Computed properties of K2CuMnF6 (Fm-3m)

This crystal was modelled from K2AgRuF6 (Fm-3m) by replacing Ru by Mn, then replacing Ag by Cu.

Method
Quantum ESPRESSO relaxed the cell in PBEsol, with GBRV 1.5 ultrasoft PBEsol pseudopotentials, cutoffs of 50 Ry for the orbitals and 400 Ry for the density, and Gaussian smearing of 0.1 eV. A copy was also relaxed with the machine-learned potential MACE-MPA-0.

Computing times, on virtual CPUs of a shared server
Method | k-points | One run
PBEsol (Quantum ESPRESSO) | 7×7×7 | 2.9 min on 8 CPUs
LAK (VASP) | 7×7×7 | not given
MACE-MPA-0 | n/a | under 1 s on 1 CPU
One run is the wall time to compute the 10-atom cell from scratch, at fixed geometry with those k-points, plus any analysis of its bands, orbitals and charges, which differs between methods.

The density of states is a broadened average over interpolated bands, and can be 20% or more from the value at the Fermi level itself. PBEsol often misses the gap of magnetic compounds like this one. The formation energy's elemental references include antiferromagnetic fcc Mn. The spins were started parallel, and another order may lie lower.

Structure
The crystal is cubic (Fm-3m). Its primitive cell in extended XYZ format, in Å:
10
Lattice="0 4.0702 4.0702 4.0702 0 4.0702 4.0702 4.0702 0" pbc="T T T"
F 4.07 4.07 1.994
F 6.147 4.07 4.07
F 4.07 4.07 6.147
F 4.07 1.994 4.07
F 4.07 6.147 4.07
F 1.994 4.07 4.07
K 2.035 2.035 2.035
K 6.105 6.105 6.105
Mn 0 0 0
Cu 4.07 4.07 4.07

Stability
At 0 K, MACE-MPA-0 finds it unstable against strain.

Properties
Method | Formation energy (eV/atom) | Spin moment per atom (μB) | Volume per atom (Å³) | Density of states at E_F (states/eV per atom)
PBEsol | −2.369 | 0.40 | 13.49 | 0.17
MACE-MPA-0 | n/a | n/a | 14.79 | n/a

It has no band gap in PBEsol, and the states at the Fermi level are mainly Cu d and Mn d.